Relaxed structures: ZrSiS

In ZrSiS, one S atom in 8 was replaced by O, Cl or Se. All runs used one cell of 24 atoms, in which the atoms and the lattice relaxed.

O substituting for S in ZrSiS (P4/nmm), 1 in 8, relaxed in r2SCAN (VASP):
{"group": "I4mm", "cell": {"a": 7.012, "c": 16.322}, "sites": [["O", "2a", 0, 0, 0.3333], ["S", "2a", 0, 0, 0.8116], ["S", "4b", 0, 0.5, 0.31], ["S", "8c", 0.2444, 0.2444, 0.1896], ["Si", "8d", 0, 0.2486, 0.5013], ["Si", "8d", 0, 0.2504, 0.9962], ["Zr", "2a", 0, 0, 0.1288], ["Zr", "2a", 0, 0, 0.6375], ["Zr", "4b", 0, 0.5, 0.1324], ["Zr", "8c", 0.237, 0.237, 0.3639]]}

O substituting for S in ZrSiS (P4/nmm), 1 in 8, relaxed in PBEsol (VASP):
{"group": "I4mm", "cell": {"a": 6.959, "c": 16.105}, "sites": [["O", "2a", 0, 0, 0.3322], ["S", "2a", 0, 0, 0.8113], ["S", "4b", 0, 0.5, 0.3086], ["S", "8c", 0.245, 0.245, 0.1905], ["Si", "8d", 0, 0.2487, 0.5014], ["Si", "8d", 0, 0.2503, 0.9961], ["Zr", "2a", 0, 0, 0.1305], ["Zr", "2a", 0, 0, 0.6388], ["Zr", "4b", 0, 0.5, 0.1336], ["Zr", "8c", 0.2368, 0.2368, 0.3627]]}

Cl substituting for S in ZrSiS (P4/nmm), 1 in 8, relaxed in r2SCAN (VASP):
{"group": "I4mm", "cell": {"a": 7.108, "c": 16.348}, "sites": [["Cl", "2a", 0, 0, 0.3117], ["S", "2a", 0, 0, 0.8121], ["S", "4b", 0, 0.5, 0.312], ["S", "8c", 0.2488, 0.2488, 0.1884], ["Si", "8d", 0, 0.2499, 0.4995], ["Si", "8d", 0, 0.2503, 0], ["Zr", "2a", 0, 0, 0.1305], ["Zr", "2a", 0, 0, 0.6331], ["Zr", "4b", 0, 0.5, 0.1333], ["Zr", "8c", 0.2448, 0.2448, 0.8676]]}

Cl substituting for S in ZrSiS (P4/nmm), 1 in 8, relaxed in PBEsol (VASP):
{"group": "I4mm", "cell": {"a": 7.047, "c": 16.121}, "sites": [["Cl", "2a", 0, 0, 0.3108], ["S", "2a", 0, 0, 0.8108], ["S", "4b", 0, 0.5, 0.3107], ["S", "8c", 0.249, 0.249, 0.1897], ["Si", "8d", 0, 0.2499, 0.4996], ["Si", "8d", 0, 0.2503, 0], ["Zr", "2a", 0, 0, 0.132], ["Zr", "2a", 0, 0, 0.6346], ["Zr", "4b", 0, 0.5, 0.1346], ["Zr", "8c", 0.2454, 0.2454, 0.8661]]}

Se substituting for S in ZrSiS (P4/nmm), 1 in 8, relaxed in r2SCAN (VASP):
{"group": "I4mm", "cell": {"a": 7.112, "c": 16.426}, "sites": [["S", "2a", 0, 0, 0.8117], ["S", "4b", 0, 0.5, 0.3124], ["S", "8c", 0.249, 0.249, 0.6876], ["Se", "2a", 0, 0, 0.3086], ["Si", "8d", 0, 0.2503, 0.0006], ["Si", "8d", 0, 0.2503, 0.4998], ["Zr", "2a", 0, 0, 0.1323], ["Zr", "2a", 0, 0, 0.6327], ["Zr", "4b", 0, 0.5, 0.1337], ["Zr", "8c", 0.2466, 0.2466, 0.8676]]}

Se substituting for S in ZrSiS (P4/nmm), 1 in 8, relaxed in PBEsol (VASP):
{"group": "I4mm", "cell": {"a": 7.05, "c": 16.201}, "sites": [["S", "2a", 0, 0, 0.81], ["S", "4b", 0, 0.5, 0.3111], ["S", "8c", 0.2493, 0.2493, 0.6891], ["Se", "2a", 0, 0, 0.3078], ["Si", "8d", 0, 0.2503, 0.0006], ["Si", "8d", 0, 0.2503, 0.4998], ["Zr", "2a", 0, 0, 0.1332], ["Zr", "2a", 0, 0, 0.6341], ["Zr", "4b", 0, 0.5, 0.1351], ["Zr", "8c", 0.2464, 0.2464, 0.8661]]}
